Orthorhombic Pd3Au2Mg from first principles

This crystal was modelled from Pd3Au2Al (Cmmm) by replacing Al by Mg.

We optimised the atoms and lattice with plane-wave r2SCAN in VASP, keeping the symmetry. For comparison we relaxed it with PBEsol (VASP) and the machine-learned potential PET-OMat-S.

Computing times, on virtual CPUs of a shared Intel Xeon server
Method | k-points | One run
r2SCAN (VASP) | 8×8×4 | not given
r2SCAN (GPAW) | 8×8×4 | 17 min on 8 CPUs
PBEsol (VASP) | 8×8×4 | not given
r2SCAN-L (VASP) | 8×8×4 | not given
PET-OMat-S | n/a | under 1 s on 1 CPU
One run is the wall time to compute the 12-atom cell from scratch, at fixed geometry with those k-points, plus any analysis of its bands, orbitals and charges, which differs between methods.

The density of states is a broadened average over interpolated bands, and can be 20% or more from the value at the Fermi level itself.

data_Pd3Au2Mg
_symmetry_space_group_name_H-M 'Cmmm'
_symmetry_Int_Tables_number 65
_cell_length_a 4.137
_cell_length_b 12.392
_cell_length_c 7.486
_cell_angle_alpha 90
_cell_angle_beta 90
_cell_angle_gamma 90
loop_
_atom_site_label
_atom_site_fract_x
_atom_site_fract_y
_atom_site_fract_z
Mg1 0 0.159 0.5
Pd1 0 0 0.2501
Pd2 0 0.3301 0.2629
Au1 0 0.5 0
Au2 0 0.5 0.5
Au3 0 0.1685 0

At 0 K, PET-OMat-S finds no imaginary vibration in a supercell of 48 atoms.

Property | Method and value
Formation energy (eV/atom) | r2SCAN gives −0.373, PBEsol gives −0.351, PET-OMat-S gives −0.373
Volume per atom (Å³) | r2SCAN gives 15.99, PBEsol gives 15.58, PET-OMat-S gives 16.38
Bulk modulus (GPa) | PET-OMat-S gives 128
Density of states within 0.4 eV of E_F (states/eV per atom) | r2SCAN gives 0.41, PBEsol gives 0.48

It has no band gap in r2SCAN.